Computed properties of MnRuCl6 (C2/m)

MnRuCl6 was built from CuRuBr6 (C2/m) by replacing Cu by Mn, then replacing Br by Cl.

Method
Structure relaxed by r2SCAN+rVV10 in the program VASP. Relaxed separately: rev-vdW-DF2 (VASP).

Computing times, on virtual CPUs of a shared Intel Xeon server
Method | k-points | One run
r2SCAN+rVV10 (VASP) | 7×7×6 | not given
rev-vdW-DF2 (VASP) | 7×7×6 | not given
HSE06 (VASP) | 4×4×3 | not given
PBEsol+DMFT (w2dynamics) | 6×6×6 | 36 min on 8 CPUs
One run is the wall time to compute the 8-atom cell from scratch, at fixed geometry with those k-points, plus any analysis of its bands, orbitals and charges, which differs between methods. DMFT's k-points and times are for primitive cells, which can have fewer atoms, and one run covers its bands and all the iterations of its loop.

A machine-learned potential finds that this structure, once disturbed, distorts and gains at least 29 meV per atom. r2SCAN+rVV10 tends to overstate a metal's moments. r2SCAN+rVV10 often misses the gap of magnetic compounds like this one. The formation energy's elemental references include antiferromagnetic fcc Mn. The density of states is a broadened average over interpolated bands, and can be 20% or more from the value at the Fermi level itself. Bulk MnRuCl6 was computed with parallel spins. At its relaxed geometry under rev-vdW-DF2, one antiparallel start ends about 15 meV per magnetic atom higher, and no other order was tried.

Properties
Method | Formation energy (eV/atom) | Spin moment per atom (μB) | Volume per atom (Å³) | Density of states at E_F (states/eV per atom)
r2SCAN+rVV10 | −1.067 | 0.86 | 22.72 | 0.31
rev-vdW-DF2 | −0.825 | 0.71 | 21.90 | 0.68

It has no band gap in r2SCAN+rVV10, and the states at the Fermi level are mainly Ru d, Cl p and Mn d. Dynamical mean-field theory (PBEsol+DMFT in w2dynamics; U = 6.8 eV and J = 0.76 eV on Mn d; U = 4.8 eV and J = 0.62 eV on Ru d; a static U of 4 eV on Cl p) describes the paramagnet at 600 K. Such results depend on U and J, and a gap is typically 0.6 eV off. The paramagnet is an insulator, whose states are 76% Mn and Ru d just below the gap and 81% just above. It has a gap of about 0.5 eV and unscreened d moments of up to 4.8 μB.

Structure
The crystal is monoclinic (C2/m). Its primitive cell in POSCAR format:
MnRuCl6
1.0
-1.038 2.8353 5.2863
-1.038 2.8353 -5.2863
-3.9416 -5.7949 0
Mn Cl Ru
1 6 1
Direct
0 0 0
0.4679 0.4679 0.7311
0.5321 0.5321 0.2689
0.8395 0.1504 0.256
0.1605 0.8496 0.744
0.8496 0.1605 0.744
0.1504 0.8395 0.256
0 0 0.5